Relaxed structures: Ni3TeO6

In Ni3TeO6, the spins of the Ni atoms were started parallel, alternating in sign from one plane of Ni to the next, or absent. Indices refer to the conventional cell of the ordered crystal (R3). The atoms, the lattice and the sizes of the moments relaxed in each state.

Ni3TeO6 (R3), spins ferromagnetic, relaxed in r2SCAN:
{"group": "R3", "cell": {"a": 5.105, "c": 13.75}, "sites": [["Ni", "3a", 0, 0, 0.0134], ["Ni", "3a", 0, 0, 0.2165], ["Ni", "3a", 0, 0, 0.5075], ["O", "9b", 0.0312, 0.689, 0.7785], ["O", "9b", 0.0401, 0.3691, 0.2833], ["Te", "3a", 0, 0, 0.7087]]}

Ni3TeO6 (R3), spins ferromagnetic, relaxed in PBEsol:
{"group": "R3", "cell": {"a": 5.088, "c": 13.667}, "sites": [["Ni", "3a", 0, 0, 0.4915], ["Ni", "3a", 0, 0, 0.7838], ["Ni", "3a", 0, 0, 0.9875], ["O", "9b", 0.0028, 0.3009, 0.3848], ["O", "9b", 0.0131, 0.6987, 0.8871], ["Te", "3a", 0, 0, 0.2898]]}

Ni3TeO6 (started in R3), spins alternating (10-10) planes, relaxed in r2SCAN:
20
Lattice="5.1073 0.0011 -0.0017 0 4.5925 2.9459 -0.0029 -4.5843 5.879" pbc="T T T"
O 0.722 1.536 1.429
O 4.335 -0.682 1.64
O 1.807 3.899 2.787
Ni -0.002 -2.177 2.938
O 1.507 -0.692 2.93
Te 0 0.58 2.942
O 3.438 1.543 3.078
O 4.359 -0.689 4.252
O 0.95 1.538 4.321
Ni 2.556 0.202 4.406
Ni 2.555 2.982 4.417
O 0.883 -3.046 4.545
O 3.502 -3.05 5.786
O 3.274 1.541 5.841
Ni 0.001 -4.387 5.874
Ni 0 -1.606 5.885
O 1.78 -0.678 6.054
Ni 2.551 -2.173 7.35
O 4.059 -0.688 7.342
Te 2.552 0.584 7.354

Ni3TeO6 (started in R3), spins alternating (10-10) planes, relaxed in PBEsol:
20
Lattice="5.0927 0.0063 -0.0037 0.0035 4.5728 2.9343 -0.0099 -4.5532 5.8381" pbc="T T T"
O 0.765 1.536 1.363
O 4.316 -0.689 1.596
O 1.771 3.857 2.791
Ni 5.085 -2.123 2.912
O 1.522 -0.72 2.935
Te 0.001 0.605 2.926
O 3.365 1.555 3.059
O 4.311 -0.703 4.241
Ni 2.551 0.216 4.372
O 0.976 1.544 4.358
Ni 2.552 2.968 4.396
O 0.812 -3.012 4.512
O 3.308 1.548 5.747
Ni -0.002 -4.35 5.825
O 3.516 -3.016 5.808
Ni -0.001 -1.598 5.849
O 1.767 -0.682 5.984
Ni 2.536 -2.116 7.3
O 4.066 -0.707 7.319
Te 2.545 0.618 7.31

Ni3TeO6 (R3), no spin, relaxed in r2SCAN (doubtful):
{"group": "R3", "cell": {"a": 5.095, "c": 13.63}, "sites": [["Ni", "3a", 0, 0, 0.4843], ["Ni", "3a", 0, 0, 0.7886], ["Ni", "3a", 0, 0, 0.9849], ["O", "9b", 0.031, 0.3537, 0.0563], ["O", "9b", 0.0546, 0.6954, 0.5525], ["Te", "3a", 0, 0, 0.2842]]}

Ni3TeO6 (R3), no spin, relaxed in PBEsol:
{"group": "R3", "cell": {"a": 5.086, "c": 13.553}, "sites": [["Ni", "3a", 0, 0, 0.0136], ["Ni", "3a", 0, 0, 0.212], ["Ni", "3a", 0, 0, 0.5157], ["O", "9b", 0.0093, 0.3146, 0.6096], ["O", "9b", 0.0262, 0.6333, 0.7814], ["Te", "3a", 0, 0, 0.7173]]}
